Relaxed structures: Pt4GeSi3

Biaxial strain was applied to Pt4GeSi3 in the (001) plane. Positive strain is tensile. Indices refer to the conventional cell of the ordered crystal (Cmc21). The atoms and the rest of the lattice relaxed, so that the only stress is the imposed one.

Pt4GeSi3 (Cmc21), relaxed in AM05 (VASP):
{"group": "Cmc2_1", "cell": {"a": 7.247, "b": 11.933, "c": 5.597}, "sites": [["Ge", "4a", 0, 0.0803, 0.321], ["Pt", "4a", 0, 0.225, 0.9971], ["Pt", "4a", 0, 0.2789, 0.5026], ["Pt", "8b", 0.2392, 0.469, 0.4994], ["Si", "4a", 0, 0.4165, 0.8202], ["Si", "8b", 0.2485, 0.3329, 0.1802]]}

Pt4GeSi3 (Cmc21), relaxed in PBE (CP2K):
{"group": "Cmc2_1", "cell": {"a": 7.349, "b": 12.075, "c": 5.697}, "sites": [["Ge", "4a", 0, 0.0795, 0.3177], ["Pt", "4a", 0, 0.2272, 0.001], ["Pt", "4a", 0, 0.2776, 0.507], ["Pt", "8b", 0.2378, 0.4694, 0.4958], ["Si", "4a", 0, 0.4172, 0.8171], ["Si", "8b", 0.2485, 0.3325, 0.1827]]}

Pt4GeSi3 (Cmc21), -1% biaxial strain in the (001) plane, relaxed in r2SCAN (VASP):
{"group": "Cmc2_1", "cell": {"a": 7.205, "b": 11.896, "c": 5.71}, "sites": [["Ge", "4a", 0, 0.0814, 0.6812], ["Pt", "4a", 0, 0.2269, 0.998], ["Pt", "4a", 0, 0.2773, 0.4919], ["Pt", "8b", 0.2398, 0.4695, 0.5041], ["Si", "4a", 0, 0.4161, 0.1815], ["Si", "8b", 0.2485, 0.3345, 0.8196]]}

Pt4GeSi3 (Cmc21), -1% biaxial strain in the (001) plane, relaxed in PBEsol (GPAW):
{"group": "Cmc2_1", "cell": {"a": 7.191, "b": 11.853, "c": 5.68}, "sites": [["Ge", "4a", 0, 0.0807, 0.6804], ["Pt", "4a", 0, 0.2248, 0.003], ["Pt", "4a", 0, 0.2785, 0.4973], ["Pt", "8b", 0.2401, 0.4691, 0.4999], ["Si", "4a", 0, 0.4163, 0.1808], ["Si", "8b", 0.2485, 0.3334, 0.8193]]}

Pt4GeSi3 (Cmc21), -1% biaxial strain in the (001) plane, relaxed in PBE (CP2K):
{"group": "Cmc2_1", "cell": {"a": 7.278, "b": 11.955, "c": 5.755}, "sites": [["Ge", "4a", 0, 0.0797, 0.3173], ["Pt", "4a", 0, 0.2268, 0.9999], ["Pt", "4a", 0, 0.2772, 0.5066], ["Pt", "8b", 0.2381, 0.4694, 0.4972], ["Si", "4a", 0, 0.4167, 0.8172], ["Si", "8b", 0.2481, 0.3331, 0.1822]]}

Pt4GeSi3 (Cmc21), -0.5% biaxial strain in the (001) plane, relaxed in r2SCAN (VASP):
{"group": "Cmc2_1", "cell": {"a": 7.242, "b": 11.956, "c": 5.679}, "sites": [["Ge", "4a", 0, 0.0813, 0.319], ["Pt", "4a", 0, 0.2271, 0.0024], ["Pt", "4a", 0, 0.2775, 0.5082], ["Pt", "8b", 0.2397, 0.4696, 0.4954], ["Si", "4a", 0, 0.4163, 0.8184], ["Si", "8b", 0.2487, 0.3341, 0.1806]]}

Pt4GeSi3 (Cmc21), -0.5% biaxial strain in the (001) plane, relaxed in PBEsol (GPAW):
{"group": "Cmc2_1", "cell": {"a": 7.227, "b": 11.912, "c": 5.649}, "sites": [["Ge", "4a", 0, 0.0806, 0.3198], ["Pt", "4a", 0, 0.225, 0.9975], ["Pt", "4a", 0, 0.2787, 0.5029], ["Pt", "8b", 0.24, 0.4692, 0.4995], ["Si", "4a", 0, 0.4165, 0.8193], ["Si", "8b", 0.2487, 0.3331, 0.1808]]}

Pt4GeSi3 (Cmc21), -0.5% biaxial strain in the (001) plane, relaxed in PBE (CP2K):
{"group": "Cmc2_1", "cell": {"a": 7.314, "b": 12.015, "c": 5.724}, "sites": [["Ge", "4a", 0, 0.0796, 0.6824], ["Pt", "4a", 0, 0.227, 0.9995], ["Pt", "4a", 0, 0.2774, 0.4932], ["Pt", "8b", 0.238, 0.4694, 0.5034], ["Si", "4a", 0, 0.4169, 0.1828], ["Si", "8b", 0.2483, 0.3328, 0.8176]]}

Pt4GeSi3 (Cmc21), +0.5% biaxial strain in the (001) plane, relaxed in r2SCAN (VASP):
{"group": "Cmc2_1", "cell": {"a": 7.315, "b": 12.076, "c": 5.625}, "sites": [["Ge", "4a", 0, 0.0812, 0.681], ["Pt", "4a", 0, 0.2276, 0.9966], ["Pt", "4a", 0, 0.2777, 0.4914], ["Pt", "8b", 0.2395, 0.4698, 0.5058], ["Si", "4a", 0, 0.4168, 0.1821], ["Si", "8b", 0.249, 0.3335, 0.8186]]}

Pt4GeSi3 (Cmc21), +0.5% biaxial strain in the (001) plane, relaxed in PBEsol (GPAW):
{"group": "Cmc2_1", "cell": {"a": 7.3, "b": 12.032, "c": 5.593}, "sites": [["Ge", "4a", 0, 0.0805, 0.3201], ["Pt", "4a", 0, 0.2254, 0.9987], ["Pt", "4a", 0, 0.2789, 0.5035], ["Pt", "8b", 0.2398, 0.4693, 0.4981], ["Si", "4a", 0, 0.417, 0.8192], ["Si", "8b", 0.2489, 0.3325, 0.1812]]}

Pt4GeSi3 (Cmc21), +0.5% biaxial strain in the (001) plane, relaxed in PBE (CP2K):
{"group": "Cmc2_1", "cell": {"a": 7.388, "b": 12.136, "c": 5.668}, "sites": [["Ge", "4a", 0, 0.0795, 0.6823], ["Pt", "4a", 0, 0.2275, 0.9984], ["Pt", "4a", 0, 0.2777, 0.4927], ["Pt", "8b", 0.2377, 0.4695, 0.5049], ["Si", "4a", 0, 0.4174, 0.1831], ["Si", "8b", 0.2487, 0.3321, 0.8168]]}

Pt4GeSi3 (Cmc21), +1% biaxial strain in the (001) plane, relaxed in r2SCAN (VASP):
{"group": "Cmc2_1", "cell": {"a": 7.351, "b": 12.136, "c": 5.6}, "sites": [["Ge", "4a", 0, 0.0812, 0.6812], ["Pt", "4a", 0, 0.2279, 0.9961], ["Pt", "4a", 0, 0.2778, 0.4911], ["Pt", "8b", 0.2394, 0.4699, 0.5065], ["Si", "4a", 0, 0.417, 0.1824], ["Si", "8b", 0.2491, 0.3332, 0.818]]}

Pt4GeSi3 (Cmc21), +1% biaxial strain in the (001) plane, relaxed in PBEsol (GPAW):
{"group": "Cmc2_1", "cell": {"a": 7.336, "b": 12.092, "c": 5.567}, "sites": [["Ge", "4a", 0, 0.0804, 0.6799], ["Pt", "4a", 0, 0.2256, 0.0008], ["Pt", "4a", 0, 0.279, 0.4961], ["Pt", "8b", 0.2397, 0.4694, 0.5027], ["Si", "4a", 0, 0.4172, 0.1811], ["Si", "8b", 0.2491, 0.3322, 0.8184]]}

Pt4GeSi3 (Cmc21), +1% biaxial strain in the (001) plane, relaxed in AM05 (VASP):
{"group": "Cmc2_1", "cell": {"a": 7.32, "b": 12.052, "c": 5.545}, "sites": [["Ge", "4a", 0, 0.0802, 0.321], ["Pt", "4a", 0, 0.2256, 0.9982], ["Pt", "4a", 0, 0.2792, 0.5032], ["Pt", "8b", 0.2389, 0.4692, 0.498], ["Si", "4a", 0, 0.417, 0.8199], ["Si", "8b", 0.2488, 0.3323, 0.1808]]}

Pt4GeSi3 (Cmc21), +1% biaxial strain in the (001) plane, relaxed in PBE (CP2K):
{"group": "Cmc2_1", "cell": {"a": 7.425, "b": 12.196, "c": 5.642}, "sites": [["Ge", "4a", 0, 0.0794, 0.3177], ["Pt", "4a", 0, 0.2278, 0.0023], ["Pt", "4a", 0, 0.2778, 0.5076], ["Pt", "8b", 0.2375, 0.4696, 0.4943], ["Si", "4a", 0, 0.4177, 0.8166], ["Si", "8b", 0.2488, 0.3317, 0.1836]]}

Pt4GeSi3 (Cmc21), +1% biaxial strain in the (001) plane, other dimensions held, relaxed in r2SCAN (VASP):
{"group": "Cmc2_1", "cell": {"a": 7.351, "b": 12.136, "c": 5.651}, "sites": [["Ge", "4a", 0, 0.0812, 0.6819], ["Pt", "4a", 0, 0.2284, 0.9947], ["Pt", "4a", 0, 0.2774, 0.4893], ["Pt", "8b", 0.2392, 0.4699, 0.5076], ["Si", "4a", 0, 0.417, 0.1831], ["Si", "8b", 0.2491, 0.3335, 0.8179]]}

Pt4GeSi3 (Cmc21), +1% biaxial strain in the (001) plane, other dimensions held, relaxed in PBEsol (GPAW):
{"group": "Cmc2_1", "cell": {"a": 7.336, "b": 12.092, "c": 5.62}, "sites": [["Ge", "4a", 0, 0.0805, 0.6809], ["Pt", "4a", 0, 0.2261, 0.9998], ["Pt", "4a", 0, 0.2786, 0.4948], ["Pt", "8b", 0.2395, 0.4695, 0.5034], ["Si", "4a", 0, 0.4171, 0.182], ["Si", "8b", 0.249, 0.3325, 0.8179]]}

Pt4GeSi3 (Cmc21), +1% biaxial strain in the (001) plane, other dimensions held, relaxed in PBE (CP2K):
{"group": "Cmc2_1", "cell": {"a": 7.425, "b": 12.196, "c": 5.695}, "sites": [["Ge", "4a", 0, 0.0794, 0.3167], ["Pt", "4a", 0, 0.2283, 0.0035], ["Pt", "4a", 0, 0.2773, 0.5092], ["Pt", "8b", 0.2373, 0.4696, 0.4935], ["Si", "4a", 0, 0.4176, 0.8157], ["Si", "8b", 0.2487, 0.3321, 0.184]]}
